Relaxed structures: PdCoO2

One point defect at a time was put into PdCoO2: Co-on-Pd antisite; C interstitial. The perfect cell has 28 atoms. Its lattice was held, and the atoms relaxed.

A neutral Co-on-Pd antisite in PdCoO2 (R-3m), 28-atom cell, spin-polarized, relaxed in r2SCAN:
{"group": "R-3", "cell": {"a": 7.478, "c": 17.751}, "sites": [["Co", "3a", 0, 0, 0], ["Co", "3b", 0, 0, 0.5], ["Co", "18f", 0.0477, 0.8099, 0.1663], ["O", "6c", 0, 0, 0.1089], ["O", "18f", 0.0466, 0.8083, 0.554], ["O", "18f", 0.0476, 0.8097, 0.7797], ["Pd", "18f", 0.0476, 0.8069, 0.6668]]}

A neutral Co-on-Pd antisite in PdCoO2 (R-3m), 28-atom cell, spin-polarized, relaxed in PBEsol (doubtful):
{"group": "R-3", "cell": {"a": 7.448, "c": 17.63}, "sites": [["Co", "3a", 0, 0, 0], ["Co", "3b", 0, 0, 0.5], ["Co", "18f", 0.0476, 0.237, 0.6656], ["O", "6c", 0, 0, 0.3937], ["O", "18f", 0.0464, 0.2385, 0.0542], ["O", "18f", 0.0479, 0.2376, 0.2798], ["Pd", "18f", 0.0492, 0.2416, 0.1669]]}

A neutral C interstitial in PdCoO2 (R-3m), 28-atom cell, relaxed in r2SCAN:
{"group": "R3", "cell": {"a": 7.478, "c": 17.751}, "sites": [["C", "3a", 0, 0, 0.2598], ["Co", "3a", 0, 0, 0.4276], ["Co", "9b", 0.0473, 0.8093, 0.0933], ["Co", "9b", 0.1444, 0.4294, 0.4263], ["O", "3a", 0, 0, 0.0393], ["O", "3a", 0, 0, 0.8137], ["O", "9b", 0.0469, 0.8087, 0.4806], ["O", "9b", 0.048, 0.8098, 0.7058], ["O", "9b", 0.1397, 0.4241, 0.8123], ["O", "9b", 0.1404, 0.4255, 0.0412], ["Pd", "3a", 0, 0, 0.9266], ["Pd", "9b", 0.0445, 0.8096, 0.5933], ["Pd", "9b", 0.1232, 0.4012, 0.9268]]}

A neutral C interstitial in PdCoO2 (R-3m), 28-atom cell, relaxed in PBEsol:
{"group": "R3", "cell": {"a": 7.448, "c": 17.63}, "sites": [["C", "3a", 0, 0, 0.7398], ["Co", "3a", 0, 0, 0.5725], ["Co", "9b", 0.0486, 0.2372, 0.2404], ["Co", "9b", 0.1429, 0.714, 0.5734], ["O", "3a", 0, 0, 0.1863], ["O", "3a", 0, 0, 0.9608], ["O", "9b", 0.048, 0.2414, 0.6252], ["O", "9b", 0.049, 0.2427, 0.8546], ["O", "9b", 0.1415, 0.7132, 0.186], ["O", "9b", 0.1429, 0.7147, 0.9609], ["Pd", "3a", 0, 0, 0.0735], ["Pd", "9b", 0.0551, 0.2664, 0.7399], ["Pd", "9b", 0.1416, 0.7102, 0.0734]]}
